Crystal record: PtIn7 (Fm-3m)

This crystal was derived from PtAg7 (Fm-3m) by replacing Ag by In.

VASP relaxed the cell in r2SCAN, with PBE PAW potentials (In_d, Pt), a 520 eV cutoff, Gaussian smearing of 0.1 eV. A copy was also relaxed with PBEsol (VASP) and the machine-learned potential MACE-MPA-0.

Computing times, on virtual CPUs of a shared Intel Xeon server
Method | k-points | One run
r2SCAN (VASP) | 9×9×9 | 3.9 min on 4 CPUs
PBEsol (VASP) | 9×9×9 | 3.4 min on 1 CPU
rMS-RPBEl (VASP) | 9×9×9 | 5.8 min on 2 CPUs
MACE-MPA-0 | n/a | under 1 s on 1 CPU
One run is the wall time to compute the 8-atom cell from scratch, at fixed geometry with those k-points, plus any analysis of its bands, orbitals and charges, which differs between methods.

A machine-learned potential finds that this structure, once disturbed, distorts and gains at least 163 meV per atom. The density of states is a broadened average over interpolated bands, and can be 20% or more from the value at the Fermi level itself.

Cubic, Fm-3m (No. 225), with a = 9.068 Å
In 4b (0, 0, 1/2), 24d (0, 1/4, 1/4)
Pt 4a (0, 0, 0)

Property | r2SCAN | PBEsol | MACE-MPA-0
Formation energy (eV/atom) | 0.018 | 0.032 | 0.022
Volume per atom (Å³) | 23.30 | 22.75 | 24.36
Bulk modulus (GPa) | n/a | n/a | 51
Density of states at E_F (states/eV per atom) | 0.48 | 0.50 | n/a

It has no band gap in r2SCAN, and the states at the Fermi level are mainly In p and In s.

At 0 K, MACE-MPA-0 finds it unstable, with imaginary vibration at the zone centre (down to 47i cm⁻¹).